Relaxed structures: Sc3In3AlN7

In Sc3In3AlN7, every In atom was replaced by Ga or Y. Each began in the structure of Sc3In3AlN7, and the atoms and the lattice relaxed within its symmetry.

Sc3Ga3AlN7 (Cm), relaxed in PBEsol (VASP):
{"group": "Cm", "cell": {"a": 13.287, "b": 3.073, "c": 7.477, "beta": 111.76}, "sites": [["Al", "2a", 0.0698, 0.5, 0.7114], ["Ga", "2a", 0.215, 0.5, 0.1427], ["Ga", "2a", 0.3623, 0.5, 0.5732], ["Ga", "2a", 0.4261, 0, 0.2883], ["N", "2a", 0.0729, 0.5, 0.2125], ["N", "2a", 0.1387, 0, 0.9175], ["N", "2a", 0.2095, 0.5, 0.6467], ["N", "2a", 0.2904, 0, 0.3554], ["N", "2a", 0.3568, 0.5, 0.0831], ["N", "2a", 0.4303, 0, 0.774], ["N", "2a", 0.4996, 0.5, 0.5098], ["Sc", "2a", 0.0014, 0, 0.9968], ["Sc", "2a", 0.1435, 0, 0.4294], ["Sc", "2a", 0.2837, 0, 0.8593]]}

Sc3Y3AlN7 (Cm), relaxed in PBEsol (VASP):
{"group": "Cm", "cell": {"a": 14.413, "b": 3.231, "c": 8.013, "beta": 113.4}, "sites": [["Al", "2a", 0.0869, 0.5, 0.7067], ["N", "2a", 0.0124, 0, 0.5214], ["N", "2a", 0.071, 0.5, 0.2158], ["N", "2a", 0.1338, 0, 0.8978], ["N", "2a", 0.2093, 0.5, 0.6443], ["N", "2a", 0.2814, 0, 0.3596], ["N", "2a", 0.355, 0.5, 0.0634], ["N", "2a", 0.423, 0, 0.8067], ["Sc", "2a", 0.1453, 0, 0.4304], ["Sc", "2a", 0.285, 0, 0.8546], ["Sc", "2a", 0.4954, 0.5, 0.9975], ["Y", "2a", 0.2073, 0.5, 0.1275], ["Y", "2a", 0.3618, 0.5, 0.583], ["Y", "2a", 0.4325, 0, 0.2913]]}

Sc3Y3AlN7 (Cm), held on the lattice of Sc3In3AlN7, relaxed in r2SCAN (VASP):
{"group": "Cm", "cell": {"a": 13.943, "b": 3.197, "c": 7.818, "beta": 111.68}, "sites": [["Al", "2a", 0.0793, 0.5, 0.712], ["N", "2a", 0.0116, 0, 0.5225], ["N", "2a", 0.0717, 0.5, 0.2166], ["N", "2a", 0.1338, 0, 0.8996], ["N", "2a", 0.2078, 0.5, 0.6469], ["N", "2a", 0.2812, 0, 0.3585], ["N", "2a", 0.3564, 0.5, 0.0593], ["N", "2a", 0.4318, 0, 0.8008], ["Sc", "2a", 0.1435, 0, 0.4337], ["Sc", "2a", 0.2839, 0, 0.8532], ["Sc", "2a", 0.4987, 0.5, 0.9955], ["Y", "2a", 0.2084, 0.5, 0.1291], ["Y", "2a", 0.3601, 0.5, 0.5815], ["Y", "2a", 0.4318, 0, 0.2907]]}

Sc3Y3AlN7 (Cm), held on the lattice of Sc3In3AlN7, relaxed in PBEsol (VASP):
{"group": "Cm", "cell": {"a": 13.88, "b": 3.184, "c": 7.775, "beta": 111.7}, "sites": [["Al", "2a", 0.0784, 0.5, 0.7122], ["N", "2a", 0.0112, 0, 0.5216], ["N", "2a", 0.0717, 0.5, 0.2165], ["N", "2a", 0.134, 0, 0.9005], ["N", "2a", 0.2083, 0.5, 0.6465], ["N", "2a", 0.281, 0, 0.3585], ["N", "2a", 0.3565, 0.5, 0.0592], ["N", "2a", 0.4318, 0, 0.8012], ["Sc", "2a", 0.1436, 0, 0.4334], ["Sc", "2a", 0.2843, 0, 0.853], ["Sc", "2a", 0.499, 0.5, 0.9967], ["Y", "2a", 0.2086, 0.5, 0.1286], ["Y", "2a", 0.3598, 0.5, 0.5813], ["Y", "2a", 0.4318, 0, 0.2909]]}
